Relaxed structures: La5Ge2Sb

In La5Ge2Sb, one Ge atom in 8 (site 2 of 2) was replaced by In or Pb. All runs used one cell of 32 atoms, in which the atoms and the lattice relaxed.

La5Ge2Sb (Fmmm), relaxed in HISS:
{"group": "Fmmm", "cell": {"a": 11.835, "b": 11.849, "c": 14.149}, "sites": [["Ge", "8g", 0.1494, 0, 0.5], ["Ge", "8h", 0, 0.1497, 0], ["La", "8e", 0.25, 0.25, 0], ["La", "16m", 0, 0.1547, 0.3608], ["La", "16n", 0.1543, 0, 0.139], ["Sb", "8f", 0.25, 0.25, 0.25]]}

In substituting for Ge (site 2 of 2) in La5Ge2Sb (Fmmm), 1 in 8, relaxed in r2SCAN:
{"group": "Cmm2", "cell": {"a": 11.915, "b": 13.928, "c": 11.897}, "sites": [["Ge", "2a", 0, 0, 0.0951], ["Ge", "2a", 0, 0, 0.4054], ["Ge", "2b", 0, 0.5, 0.878], ["Ge", "4d", 0.1246, 0, 0.7493], ["Ge", "4d", 0.1638, 0.5, 0.2481], ["In", "2b", 0, 0.5, 0.6257], ["La", "4d", 0.2441, 0, 0.4986], ["La", "4d", 0.2458, 0, 0.9995], ["La", "4e", 0, 0.1513, 0.9126], ["La", "4e", 0, 0.1536, 0.5881], ["La", "4e", 0, 0.3696, 0.394], ["La", "4e", 0, 0.3707, 0.0977], ["La", "8f", 0.1409, 0.1439, 0.2498], ["La", "8f", 0.1799, 0.3542, 0.7537], ["Sb", "4c", 0.25, 0.25, 0.0047], ["Sb", "4c", 0.25, 0.25, 0.498]]}

In substituting for Ge (site 2 of 2) in La5Ge2Sb (Fmmm), 1 in 8, relaxed in PBEsol:
{"group": "Cmm2", "cell": {"a": 11.683, "b": 13.647, "c": 11.678}, "sites": [["Ge", "2a", 0, 0, 0.1003], ["Ge", "2a", 0, 0, 0.4009], ["Ge", "2b", 0, 0.5, 0.8755], ["Ge", "4d", 0.119, 0, 0.7491], ["Ge", "4d", 0.1599, 0.5, 0.2474], ["In", "2b", 0, 0.5, 0.6283], ["La", "4d", 0.2444, 0, 0.4988], ["La", "4d", 0.2467, 0, 0.998], ["La", "4e", 0, 0.1535, 0.9157], ["La", "4e", 0, 0.1561, 0.5861], ["La", "4e", 0, 0.3667, 0.3971], ["La", "4e", 0, 0.3672, 0.0928], ["La", "8f", 0.1454, 0.1461, 0.2503], ["La", "8f", 0.1822, 0.3521, 0.7542], ["Sb", "4c", 0.25, 0.25, 0.0056], ["Sb", "4c", 0.25, 0.25, 0.4978]]}

In substituting for Ge (site 2 of 2) in La5Ge2Sb (Fmmm), 1 in 8, relaxed in HSE06:
{"group": "Cmm2", "cell": {"a": 11.873, "b": 13.986, "c": 11.846}, "sites": [["Ge", "2a", 0, 0, 0.098], ["Ge", "2a", 0, 0, 0.4023], ["Ge", "2b", 0, 0.5, 0.8769], ["Ge", "4d", 0.1216, 0, 0.7495], ["Ge", "4d", 0.1611, 0.5, 0.2481], ["In", "2b", 0, 0.5, 0.6272], ["La", "4d", 0.2437, 0, 0.4979], ["La", "4d", 0.2456, 0, 0.0003], ["La", "4e", 0, 0.1509, 0.9151], ["La", "4e", 0, 0.1532, 0.5859], ["La", "4e", 0, 0.3688, 0.3965], ["La", "4e", 0, 0.3696, 0.0952], ["La", "8f", 0.1445, 0.144, 0.2497], ["La", "8f", 0.1814, 0.3547, 0.7537], ["Sb", "4c", 0.25, 0.25, 0.0041], ["Sb", "4c", 0.25, 0.25, 0.4985]]}

In substituting for Ge (site 2 of 2) in La5Ge2Sb (Fmmm), 1 in 8, relaxed in HISS:
{"group": "Cmm2", "cell": {"a": 11.896, "b": 14.046, "c": 11.847}, "sites": [["Ge", "2a", 0, 0, 0.0977], ["Ge", "2a", 0, 0, 0.4023], ["Ge", "2b", 0, 0.5, 0.8767], ["Ge", "4d", 0.123, 0, 0.7495], ["Ge", "4d", 0.1609, 0.5, 0.2482], ["In", "2b", 0, 0.5, 0.6273], ["La", "4d", 0.2436, 0, 0.498], ["La", "4d", 0.2458, 0, 0.0004], ["La", "4e", 0, 0.15, 0.9146], ["La", "4e", 0, 0.1521, 0.5865], ["La", "4e", 0, 0.369, 0.3969], ["La", "4e", 0, 0.37, 0.0952], ["La", "8f", 0.1448, 0.1433, 0.2496], ["La", "8f", 0.1806, 0.3551, 0.7535], ["Sb", "4c", 0.25, 0.25, 0.004], ["Sb", "4c", 0.25, 0.25, 0.4984]]}

Pb substituting for Ge (site 2 of 2) in La5Ge2Sb (Fmmm), 1 in 8, relaxed in r2SCAN:
{"group": "Cmm2", "cell": {"a": 11.913, "b": 14.085, "c": 11.894}, "sites": [["Ge", "2a", 0, 0, 0.0954], ["Ge", "2a", 0, 0, 0.4048], ["Ge", "2b", 0, 0.5, 0.8925], ["Ge", "4d", 0.1443, 0, 0.7492], ["Ge", "4d", 0.1585, 0.5, 0.2481], ["La", "4d", 0.2441, 0, 0.4983], ["La", "4d", 0.2482, 0, 0.999], ["La", "4e", 0, 0.1432, 0.9039], ["La", "4e", 0, 0.1449, 0.5963], ["La", "4e", 0, 0.3631, 0.3891], ["La", "4e", 0, 0.3647, 0.1], ["La", "8f", 0.1459, 0.1406, 0.2495], ["La", "8f", 0.1696, 0.3546, 0.7556], ["Pb", "2b", 0, 0.5, 0.6129], ["Sb", "4c", 0.25, 0.25, 0.0042], ["Sb", "4c", 0.25, 0.25, 0.4987]]}

Pb substituting for Ge (site 2 of 2) in La5Ge2Sb (Fmmm), 1 in 8, relaxed in PBEsol:
{"group": "Cmm2", "cell": {"a": 11.622, "b": 13.788, "c": 11.67}, "sites": [["Ge", "2a", 0, 0, 0.1031], ["Ge", "2a", 0, 0, 0.3973], ["Ge", "2b", 0, 0.5, 0.8824], ["Ge", "4d", 0.1215, 0, 0.7497], ["Ge", "4d", 0.1549, 0.5, 0.2475], ["La", "4d", 0.2434, 0, 0.4985], ["La", "4d", 0.2479, 0, 0.9977], ["La", "4e", 0, 0.1509, 0.9153], ["La", "4e", 0, 0.1525, 0.5868], ["La", "4e", 0, 0.3618, 0.395], ["La", "4e", 0, 0.3636, 0.0932], ["La", "8f", 0.1501, 0.1448, 0.2499], ["La", "8f", 0.18, 0.3528, 0.7552], ["Pb", "2b", 0, 0.5, 0.6222], ["Sb", "4c", 0.25, 0.25, 0.0052], ["Sb", "4c", 0.25, 0.25, 0.4986]]}

Pb substituting for Ge (site 2 of 2) in La5Ge2Sb (Fmmm), 1 in 8, relaxed in HSE06:
{"group": "Cmm2", "cell": {"a": 11.834, "b": 14.137, "c": 11.848}, "sites": [["Ge", "2a", 0, 0, 0.0994], ["Ge", "2a", 0, 0, 0.4007], ["Ge", "2b", 0, 0.5, 0.8864], ["Ge", "4d", 0.1335, 0, 0.7497], ["Ge", "4d", 0.1576, 0.5, 0.248], ["La", "4d", 0.2434, 0, 0.4985], ["La", "4d", 0.2475, 0, 0.9987], ["La", "4e", 0, 0.1459, 0.9114], ["La", "4e", 0, 0.1473, 0.5897], ["La", "4e", 0, 0.3648, 0.3939], ["La", "4e", 0, 0.3661, 0.0955], ["La", "8f", 0.1485, 0.142, 0.2495], ["La", "8f", 0.1757, 0.3549, 0.755], ["Pb", "2b", 0, 0.5, 0.6192], ["Sb", "4c", 0.25, 0.25, 0.0039], ["Sb", "4c", 0.25, 0.25, 0.4989]]}

Pb substituting for Ge (site 2 of 2) in La5Ge2Sb (Fmmm), 1 in 8, relaxed in HISS:
{"group": "Cmm2", "cell": {"a": 11.892, "b": 14.205, "c": 11.857}, "sites": [["Ge", "2a", 0, 0, 0.0988], ["Ge", "2a", 0, 0, 0.4013], ["Ge", "2b", 0, 0.5, 0.8903], ["Ge", "4d", 0.1439, 0, 0.7495], ["Ge", "4d", 0.1552, 0.5, 0.2482], ["La", "4d", 0.2438, 0, 0.4985], ["La", "4d", 0.2482, 0, 0.999], ["La", "4e", 0, 0.1415, 0.906], ["La", "4e", 0, 0.1431, 0.5947], ["La", "4e", 0, 0.3628, 0.393], ["La", "4e", 0, 0.3643, 0.0968], ["La", "8f", 0.1514, 0.1399, 0.2495], ["La", "8f", 0.1705, 0.3553, 0.7551], ["Pb", "2b", 0, 0.5, 0.615], ["Sb", "4c", 0.25, 0.25, 0.0036], ["Sb", "4c", 0.25, 0.25, 0.4989]]}
